Relaxed structures: Ge

In pure Ge, one Ge atom in 72 (site 2 of 2) was replaced by Cl, Cd or Te. All runs used one cell of 72 atoms, in which the atoms and the lattice relaxed.

Cl substituting for Ge (site 2 of 2) in Ge (P63/mmc), 1 in 72, relaxed in r2SCAN:
{"group": "P3m1", "cell": {"a": 12.021, "c": 13.246}, "sites": [["Cl", "1a", 0, 0, 0.2139], ["Ge", "1a", 0, 0, 0.3833], ["Ge", "1b", "1/3", "2/3", 0.1547], ["Ge", "1b", "1/3", "2/3", 0.3422], ["Ge", "1c", "2/3", "1/3", 0.155], ["Ge", "1c", "2/3", "1/3", 0.3424], ["Ge", "3d", 0.1107, 0.5554, 0.6545], ["Ge", "3d", 0.1111, 0.5556, 0.8426], ["Ge", "3d", 0.1116, 0.2233, 0.6552], ["Ge", "3d", 0.1116, 0.2233, 0.8418], ["Ge", "3d", 0.2222, 0.4444, 0.0918], ["Ge", "3d", 0.2223, 0.4445, 0.9059], ["Ge", "3d", 0.2224, 0.4447, 0.4056], ["Ge", "3d", 0.2224, 0.4448, 0.5915], ["Ge", "3d", 0.224, 0.112, 0.9016], ["Ge", "3d", 0.2265, 0.1133, 0.5977], ["Ge", "3d", 0.2286, 0.1143, 0.0845], ["Ge", "3d", 0.2301, 0.115, 0.4138], ["Ge", "3d", 0.4483, 0.2241, 0.8424], ["Ge", "3d", 0.4493, 0.2246, 0.6559], ["Ge", "3d", 0.5552, 0.1103, 0.4038], ["Ge", "3d", 0.5553, 0.1106, 0.9072], ["Ge", "3d", 0.5553, 0.1106, 0.5897], ["Ge", "3d", 0.5556, 0.1113, 0.0926], ["Ge", "6e", 0.0006, 0.333, 0.3418], ["Ge", "6e", 0.3314, 0.0005, 0.1539]]}

Cl substituting for Ge (site 2 of 2) in Ge (P63/mmc), 1 in 72, relaxed in PBEsol:
{"group": "P3m1", "cell": {"a": 12.046, "c": 13.213}, "sites": [["Cl", "1a", 0, 0, 0.2017], ["Ge", "1a", 0, 0, 0.3772], ["Ge", "1b", "1/3", "2/3", 0.155], ["Ge", "1b", "1/3", "2/3", 0.3429], ["Ge", "1c", "2/3", "1/3", 0.1559], ["Ge", "1c", "2/3", "1/3", 0.3436], ["Ge", "3d", 0.1107, 0.5553, 0.6547], ["Ge", "3d", 0.1112, 0.5556, 0.8429], ["Ge", "3d", 0.1114, 0.2228, 0.6547], ["Ge", "3d", 0.1117, 0.2233, 0.8421], ["Ge", "3d", 0.2223, 0.4446, 0.9056], ["Ge", "3d", 0.2224, 0.4448, 0.5923], ["Ge", "3d", 0.2225, 0.445, 0.0915], ["Ge", "3d", 0.2225, 0.445, 0.4062], ["Ge", "3d", 0.2229, 0.1115, 0.9025], ["Ge", "3d", 0.2253, 0.1127, 0.5962], ["Ge", "3d", 0.2296, 0.1148, 0.411], ["Ge", "3d", 0.2339, 0.117, 0.0864], ["Ge", "3d", 0.4476, 0.2238, 0.8431], ["Ge", "3d", 0.4482, 0.2241, 0.6556], ["Ge", "3d", 0.5552, 0.1104, 0.9069], ["Ge", "3d", 0.5552, 0.1105, 0.4045], ["Ge", "3d", 0.5553, 0.1106, 0.5906], ["Ge", "3d", 0.556, 0.112, 0.0924], ["Ge", "6e", 0.0007, 0.3334, 0.1549], ["Ge", "6e", 0.0011, 0.3341, 0.3427]]}

Cl substituting for Ge (site 2 of 2) in Ge (P63/mmc), 1 in 72, relaxed in r2SCAN+rVV10:
{"group": "P3m1", "cell": {"a": 11.973, "c": 13.203}, "sites": [["Cl", "1a", 0, 0, 0.2152], ["Ge", "1a", 0, 0, 0.385], ["Ge", "1b", "1/3", "2/3", 0.1546], ["Ge", "1b", "1/3", "2/3", 0.342], ["Ge", "1c", "2/3", "1/3", 0.155], ["Ge", "1c", "2/3", "1/3", 0.3423], ["Ge", "3d", 0.1107, 0.5554, 0.6545], ["Ge", "3d", 0.1112, 0.5556, 0.8425], ["Ge", "3d", 0.1117, 0.2233, 0.8415], ["Ge", "3d", 0.1117, 0.2233, 0.655], ["Ge", "3d", 0.2222, 0.4444, 0.0918], ["Ge", "3d", 0.2222, 0.4445, 0.906], ["Ge", "3d", 0.2224, 0.4447, 0.4055], ["Ge", "3d", 0.2224, 0.4449, 0.5913], ["Ge", "3d", 0.2239, 0.1119, 0.9014], ["Ge", "3d", 0.226, 0.113, 0.0844], ["Ge", "3d", 0.2268, 0.1134, 0.598], ["Ge", "3d", 0.2305, 0.1152, 0.4141], ["Ge", "3d", 0.4485, 0.2242, 0.8425], ["Ge", "3d", 0.4495, 0.2248, 0.6561], ["Ge", "3d", 0.5551, 0.1102, 0.4037], ["Ge", "3d", 0.5552, 0.1104, 0.9074], ["Ge", "3d", 0.5553, 0.1106, 0.5896], ["Ge", "3d", 0.5555, 0.1111, 0.0927], ["Ge", "6e", 0.0007, 0.3329, 0.3416], ["Ge", "6e", 0.3309, 0.0006, 0.1537]]}

Cd substituting for Ge (site 2 of 2) in Ge (P63/mmc), 1 in 72, relaxed in r2SCAN:
{"group": "P3m1", "cell": {"a": 12.022, "c": 13.189}, "sites": [["Cd", "1a", 0, 0, 0.1598], ["Ge", "1a", 0, 0, 0.3508], ["Ge", "1b", "1/3", "2/3", 0.1561], ["Ge", "1b", "1/3", "2/3", 0.3441], ["Ge", "1c", "2/3", "1/3", 0.156], ["Ge", "1c", "2/3", "1/3", 0.3442], ["Ge", "3d", 0.1111, 0.5556, 0.6555], ["Ge", "3d", 0.1112, 0.2224, 0.8442], ["Ge", "3d", 0.1112, 0.2224, 0.6564], ["Ge", "3d", 0.1113, 0.5556, 0.844], ["Ge", "3d", 0.221, 0.1105, 0.4111], ["Ge", "3d", 0.222, 0.4439, 0.0936], ["Ge", "3d", 0.222, 0.4441, 0.4062], ["Ge", "3d", 0.222, 0.4441, 0.5928], ["Ge", "3d", 0.2221, 0.4441, 0.9072], ["Ge", "3d", 0.2245, 0.1123, 0.5958], ["Ge", "3d", 0.2253, 0.1127, 0.905], ["Ge", "3d", 0.2286, 0.1143, 0.0883], ["Ge", "3d", 0.447, 0.2235, 0.6558], ["Ge", "3d", 0.4471, 0.2235, 0.8423], ["Ge", "3d", 0.5552, 0.1104, 0.4056], ["Ge", "3d", 0.5554, 0.1109, 0.5917], ["Ge", "3d", 0.5555, 0.1109, 0.0935], ["Ge", "3d", 0.5555, 0.1111, 0.9075], ["Ge", "6e", 0.3321, 0.0007, 0.344], ["Ge", "6e", 0.3332, 0.001, 0.1559]]}

Cd substituting for Ge (site 2 of 2) in Ge (P63/mmc), 1 in 72, relaxed in PBEsol:
{"group": "P3m1", "cell": {"a": 12.019, "c": 13.173}, "sites": [["Cd", "1a", 0, 0, 0.1595], ["Ge", "1a", 0, 0, 0.3499], ["Ge", "1b", "1/3", "2/3", 0.1561], ["Ge", "1b", "1/3", "2/3", 0.3441], ["Ge", "1c", "2/3", "1/3", 0.1561], ["Ge", "1c", "2/3", "1/3", 0.3442], ["Ge", "3d", 0.1111, 0.5556, 0.6555], ["Ge", "3d", 0.1112, 0.2223, 0.8442], ["Ge", "3d", 0.1112, 0.2224, 0.6564], ["Ge", "3d", 0.1113, 0.5556, 0.8441], ["Ge", "3d", 0.2209, 0.1104, 0.4111], ["Ge", "3d", 0.2219, 0.4439, 0.0938], ["Ge", "3d", 0.222, 0.4441, 0.4061], ["Ge", "3d", 0.222, 0.4441, 0.9073], ["Ge", "3d", 0.222, 0.4441, 0.5928], ["Ge", "3d", 0.2246, 0.1123, 0.596], ["Ge", "3d", 0.2254, 0.1127, 0.9048], ["Ge", "3d", 0.2273, 0.1137, 0.0884], ["Ge", "3d", 0.4473, 0.2237, 0.8424], ["Ge", "3d", 0.4473, 0.2237, 0.6557], ["Ge", "3d", 0.5551, 0.1102, 0.4053], ["Ge", "3d", 0.5554, 0.1108, 0.5915], ["Ge", "3d", 0.5554, 0.1108, 0.0938], ["Ge", "3d", 0.5555, 0.111, 0.9078], ["Ge", "6e", 0.3319, 0.0006, 0.344], ["Ge", "6e", 0.333, 0.0011, 0.1558]]}

Cd substituting for Ge (site 2 of 2) in Ge (P63/mmc), 1 in 72, relaxed in r2SCAN+rVV10:
{"group": "P3m1", "cell": {"a": 11.976, "c": 13.148}, "sites": [["Cd", "1a", 0, 0, 0.1602], ["Ge", "1a", 0, 0, 0.3509], ["Ge", "1b", "1/3", "2/3", 0.1562], ["Ge", "1b", "1/3", "2/3", 0.344], ["Ge", "1c", "2/3", "1/3", 0.1562], ["Ge", "1c", "2/3", "1/3", 0.3441], ["Ge", "3d", 0.1111, 0.5555, 0.6556], ["Ge", "3d", 0.1112, 0.2224, 0.6564], ["Ge", "3d", 0.1112, 0.2224, 0.8441], ["Ge", "3d", 0.1113, 0.5556, 0.8439], ["Ge", "3d", 0.2211, 0.1105, 0.4112], ["Ge", "3d", 0.222, 0.444, 0.0936], ["Ge", "3d", 0.222, 0.4441, 0.4062], ["Ge", "3d", 0.2221, 0.4441, 0.5927], ["Ge", "3d", 0.2221, 0.4442, 0.9073], ["Ge", "3d", 0.2246, 0.1123, 0.5959], ["Ge", "3d", 0.2253, 0.1126, 0.9047], ["Ge", "3d", 0.2285, 0.1142, 0.088], ["Ge", "3d", 0.4472, 0.2236, 0.6558], ["Ge", "3d", 0.4473, 0.2236, 0.8422], ["Ge", "3d", 0.5552, 0.1103, 0.4055], ["Ge", "3d", 0.5554, 0.1108, 0.5916], ["Ge", "3d", 0.5554, 0.1109, 0.0936], ["Ge", "3d", 0.5555, 0.111, 0.9077], ["Ge", "6e", 0.332, 0.0006, 0.344], ["Ge", "6e", 0.333, 0.0009, 0.156]]}

Te substituting for Ge (site 2 of 2) in Ge (P63/mmc), 1 in 72, relaxed in r2SCAN:
{"group": "P3m1", "cell": {"a": 12.112, "c": 13.164}, "sites": [["Ge", "1a", 0, 0, 0.3653], ["Ge", "1b", "1/3", "2/3", 0.156], ["Ge", "1b", "1/3", "2/3", 0.3449], ["Ge", "1c", "2/3", "1/3", 0.1563], ["Ge", "1c", "2/3", "1/3", 0.3449], ["Ge", "3d", 0.1108, 0.5554, 0.655], ["Ge", "3d", 0.1108, 0.5554, 0.8438], ["Ge", "3d", 0.1113, 0.2226, 0.6548], ["Ge", "3d", 0.1119, 0.2237, 0.8439], ["Ge", "3d", 0.2224, 0.4449, 0.5943], ["Ge", "3d", 0.2226, 0.4451, 0.4079], ["Ge", "3d", 0.2227, 0.4454, 0.0917], ["Ge", "3d", 0.2227, 0.4455, 0.9054], ["Ge", "3d", 0.2232, 0.1116, 0.5955], ["Ge", "3d", 0.2233, 0.1116, 0.902], ["Ge", "3d", 0.2273, 0.1137, 0.409], ["Ge", "3d", 0.246, 0.123, 0.0871], ["Ge", "3d", 0.4458, 0.2229, 0.6545], ["Ge", "3d", 0.4464, 0.2232, 0.8434], ["Ge", "3d", 0.5554, 0.1108, 0.9061], ["Ge", "3d", 0.5555, 0.111, 0.5931], ["Ge", "3d", 0.5558, 0.1115, 0.407], ["Ge", "3d", 0.5561, 0.1121, 0.0927], ["Ge", "6e", 0.0009, 0.3346, 0.3456], ["Ge", "6e", 0.0022, 0.338, 0.157], ["Te", "1a", 0, 0, 0.1553]]}

Te substituting for Ge (site 2 of 2) in Ge (P63/mmc), 1 in 72, relaxed in PBEsol:
{"group": "P3m1", "cell": {"a": 12.112, "c": 13.14}, "sites": [["Ge", "1a", 0, 0, 0.365], ["Ge", "1b", "1/3", "2/3", 0.156], ["Ge", "1b", "1/3", "2/3", 0.3452], ["Ge", "1c", "2/3", "1/3", 0.1564], ["Ge", "1c", "2/3", "1/3", 0.3451], ["Ge", "3d", 0.1107, 0.5553, 0.6549], ["Ge", "3d", 0.1107, 0.5554, 0.8439], ["Ge", "3d", 0.1113, 0.2225, 0.6545], ["Ge", "3d", 0.1119, 0.2238, 0.8438], ["Ge", "3d", 0.2225, 0.4449, 0.5947], ["Ge", "3d", 0.2226, 0.4452, 0.4081], ["Ge", "3d", 0.2228, 0.4455, 0.905], ["Ge", "3d", 0.2228, 0.4456, 0.0915], ["Ge", "3d", 0.2229, 0.1114, 0.9018], ["Ge", "3d", 0.223, 0.1115, 0.5954], ["Ge", "3d", 0.2276, 0.1138, 0.4086], ["Ge", "3d", 0.2457, 0.1228, 0.0872], ["Ge", "3d", 0.4457, 0.2228, 0.6544], ["Ge", "3d", 0.4462, 0.2231, 0.8437], ["Ge", "3d", 0.5554, 0.1107, 0.906], ["Ge", "3d", 0.5555, 0.111, 0.5933], ["Ge", "3d", 0.5558, 0.1115, 0.4069], ["Ge", "3d", 0.5562, 0.1123, 0.0927], ["Ge", "6e", 0.0011, 0.3348, 0.3459], ["Ge", "6e", 0.0026, 0.3383, 0.157], ["Te", "1a", 0, 0, 0.1552]]}

Te substituting for Ge (site 2 of 2) in Ge (P63/mmc), 1 in 72, relaxed in r2SCAN+rVV10:
{"group": "P3m1", "cell": {"a": 12.064, "c": 13.118}, "sites": [["Ge", "1a", 0, 0, 0.3653], ["Ge", "1b", "1/3", "2/3", 0.156], ["Ge", "1b", "1/3", "2/3", 0.3448], ["Ge", "1c", "2/3", "1/3", 0.1564], ["Ge", "1c", "2/3", "1/3", 0.3448], ["Ge", "3d", 0.1108, 0.5554, 0.6551], ["Ge", "3d", 0.1108, 0.5554, 0.8438], ["Ge", "3d", 0.1113, 0.2225, 0.6548], ["Ge", "3d", 0.1119, 0.2238, 0.8438], ["Ge", "3d", 0.2224, 0.4449, 0.5941], ["Ge", "3d", 0.2226, 0.4451, 0.4077], ["Ge", "3d", 0.2227, 0.4454, 0.0917], ["Ge", "3d", 0.2227, 0.4454, 0.9054], ["Ge", "3d", 0.2231, 0.1116, 0.902], ["Ge", "3d", 0.2233, 0.1116, 0.5954], ["Ge", "3d", 0.2274, 0.1137, 0.4089], ["Ge", "3d", 0.2457, 0.1229, 0.0871], ["Ge", "3d", 0.4459, 0.2229, 0.6548], ["Ge", "3d", 0.4464, 0.2232, 0.8435], ["Ge", "3d", 0.5554, 0.1108, 0.9063], ["Ge", "3d", 0.5555, 0.111, 0.5931], ["Ge", "3d", 0.5557, 0.1115, 0.4069], ["Ge", "3d", 0.556, 0.1121, 0.0928], ["Ge", "6e", 0.0009, 0.3346, 0.3455], ["Ge", "6e", 0.0023, 0.338, 0.1571], ["Te", "1a", 0, 0, 0.1557]]}
